Crystal record: PdRuCo8 (P2/m)

PdRuCo8 was modelled from RuCo4 (C2/m; itself made from Co by substitution) by making a 1 + 1 superlattice of Ru and Pd (010) planes ({110} on the underlying cubic axes).

PBEsol: plane-wave DFT, gave the structure
MACE-MPA-0: machine-learned potential, relaxed for itself
r2SCAN: meta-GGA DFT, at the PBEsol geometry

Computing times, on virtual CPUs of a shared Intel Xeon (Granite Rapids) server
Method | k-points | One run
PBEsol | 13×6×5 | 88 s on 8 CPUs
r2SCAN | 13×6×5 | 5.7 min on 2 CPUs
MACE-MPA-0 | n/a | under 1 s on 1 CPU
One run is the wall time to compute the 10-atom cell from scratch, at fixed geometry with those k-points, plus any analysis of its bands, orbitals and charges, which differs between methods.

The density of states is a broadened average over interpolated bands, and can be 20% or more from the value at the Fermi level itself. The spins were started parallel, and another order may lie lower.

The crystal is monoclinic (P2/m). Its primitive cell in POSCAR format:
PdRuCo8
1.0
0 0 -2.5301
1.6083 -5.9434 0
-7.4659 0.0027 0
Co Pd Ru
8 1 1
Direct
0 0.6942 0.1048
0.5 0.1878 0.6035
0 0.9037 0.6963
0.5 0.3998 0.189
0 0.0963 0.3037
0.5 0.6002 0.811
0 0.3058 0.8952
0.5 0.8122 0.3965
0 0.5 0.5
0.5 0 0

Property | PBEsol | MACE-MPA-0 | r2SCAN
Formation energy (eV/atom) | 0.104 | 0.097 | n/a
Spin moment per atom (μB) | 1.35 | n/a | 1.59
Volume per atom (Å³) | 11.23 | 11.80 | n/a
Bulk modulus (GPa) | n/a | 195 | n/a
Density of states within 0.4 eV of E_F (states/eV per atom) | 1.24 | n/a | 0.84

It has no band gap in PBEsol, and the states at the Fermi level are mainly Co d.

At 0 K, MACE-MPA-0 finds no imaginary vibration in a supercell of 80 atoms. In PBEsol it is unstable against its elements.